Relaxed structures: MgZrNi2Bi2

In MgZrNi2Bi2, a fraction x of the Zr atoms was replaced by Ti. Every composition used one cell of 12 atoms with 2 of these sites, and the atoms and the lattice relaxed.

MgZrNi2Bi2 (I-42d), relaxed in HSE06 (VASP):
{"group": "I-42d", "cell": {"a": 6.19, "c": 12.398}, "sites": [["Bi", "8c", 0, 0, 0.2455], ["Mg", "4a", 0, 0, 0], ["Ni", "8d", 0.2371, 0.75, 0.625], ["Zr", "4b", 0, 0, 0.5]]}

MgZrNi2Bi2 (I-42d), relaxed in PBEsol (VASP):
{"group": "I-42d", "cell": {"a": 6.181, "c": 12.373}, "sites": [["Bi", "8c", 0, 0, 0.245], ["Mg", "4a", 0, 0, 0], ["Ni", "8d", 0.2356, 0.75, 0.625], ["Zr", "4b", 0, 0, 0.5]]}

Mg2ZrTiNi4Bi4 (I-4), relaxed in PBEsol (VASP):
{"group": "I-4", "cell": {"a": 6.127, "c": 12.279}, "sites": [["Bi", "4e", 0, 0, 0.245], ["Bi", "4f", 0, 0.5, 0.0042], ["Mg", "2a", 0, 0, 0], ["Mg", "2c", 0, 0.5, 0.25], ["Ni", "8g", 0.2318, 0.7451, 0.6274], ["Ti", "2d", 0, 0.5, 0.75], ["Zr", "2b", 0, 0, 0.5]]}

MgTiNi2Bi2 (I-42d), relaxed in PBEsol (VASP):
{"group": "I-42d", "cell": {"a": 6.068, "c": 12.18}, "sites": [["Bi", "8c", 0, 0, 0.2458], ["Mg", "4a", 0, 0, 0], ["Ni", "8d", 0.2291, 0.75, 0.625], ["Ti", "4b", 0, 0, 0.5]]}

MgTiNi2Bi2 (I-42d), relaxed in r2SCAN (VASP):
{"group": "I-42d", "cell": {"a": 6.1, "c": 12.235}, "sites": [["Bi", "8c", 0, 0, 0.2455], ["Mg", "4a", 0, 0, 0], ["Ni", "8d", 0.2286, 0.75, 0.625], ["Ti", "4b", 0, 0, 0.5]]}
